Computed properties of Hf3Zr3Si2O16 (C2)

Hf3Zr3Si2O16 was built from Hf3Zr3Ti2O16 (C2; itself made from Zr3TiO8 by substitution) by replacing Ti by Si.

We optimised the atoms and lattice with plane-wave PBE in GPAW, keeping the symmetry. For comparison we relaxed it with the machine-learned potential MACE-MPA-0+D3(BJ).

Computing times, on virtual CPUs of a shared server
Method | k-points | One run
PBE (GPAW) | 5×5×3 | 6.9 min on 8 CPUs
MACE-MPA-0+D3(BJ) | n/a | under 1 s on 1 CPU
One run is the wall time to compute the 24-atom cell from scratch, at fixed geometry with those k-points, plus any analysis of its bands, orbitals and charges, which differs between methods.

In PBE, the valence edge lies off the points of symmetry and was only roughly located, which at times puts the hole mass 10% or more off.

data_Hf3Zr3Si2O16
_symmetry_space_group_name_H-M 'C2'
_symmetry_Int_Tables_number 5
_cell_length_a 11.485
_cell_length_b 4.973
_cell_length_c 9.995
_cell_angle_alpha 90
_cell_angle_beta 113.86
_cell_angle_gamma 90
loop_
_atom_site_label
_atom_site_fract_x
_atom_site_fract_y
_atom_site_fract_z
O1 0.1609 0.3063 0.4823
O2 0.3378 0.1882 0.3275
O3 0.0845 0.7872 0.3895
O4 0.0835 0.1972 0.6854
O5 0.3395 0.8092 0.018
O6 0.1628 0.6915 0.1719
O7 0.4163 0.2931 0.1103
O8 0.0844 0.2028 0.1892
Si1 0.0008 0.9962 0.2511
Zr1 0.2511 0.0153 0.1276
Zr2 0 0.5028 0
Hf1 0.2517 0.0126 0.6284
Hf2 0 0.4976 0.5

Property | Method and value
Band gap (eV) | PBE gives 4.14
Formation energy (eV/atom) | PBE gives −3.224, MACE-MPA-0+D3(BJ) gives −3.500
Volume per atom (Å³) | PBE gives 10.88, MACE-MPA-0+D3(BJ) gives 10.77
Bulk modulus (GPa) | MACE-MPA-0+D3(BJ) gives 219
Harmonic-mean hole mass (m_e) | PBE gives 2.33

In PBE the gap is nearly direct; the valence edge is mainly O p; the conduction edge is mainly Zr d.

At 0 K, MACE-MPA-0+D3(BJ) finds no imaginary vibration at the zone centre.